Relaxed structures: SrPbSn2O6

In SrPbSn2O6, every Pb atom was replaced by Ca or Ge. Each began in the structure of SrPbSn2O6, and the atoms and the lattice relaxed within its symmetry.

SrCaSn2O6 (Imm2), relaxed in PBEsol:
{"group": "Imm2", "cell": {"a": 5.685, "b": 7.974, "c": 5.685}, "sites": [["Ca", "2a", 0, 0, 0.0234], ["O", "2a", 0, 0, 0.6088], ["O", "2b", 0, 0.5, 0.4131], ["O", "8e", 0.241, 0.1943, 0.241], ["Sn", "4d", 0, 0.2498, 0.501], ["Sr", "2b", 0, 0.5, 0.9889]]}

SrCaSn2O6 (Imm2), held on the lattice of SrPbSn2O6, relaxed in PBEsol:
{"group": "Imm2", "cell": {"a": 5.732, "b": 8.05, "c": 5.795}, "sites": [["Ca", "2a", 0, 0, 0.0251], ["O", "2a", 0, 0, 0.6066], ["O", "2b", 0, 0.5, 0.4131], ["O", "8e", 0.2414, 0.1949, 0.2411], ["Sn", "4d", 0, 0.25, 0.5007], ["Sr", "2b", 0, 0.5, 0.9894]]}
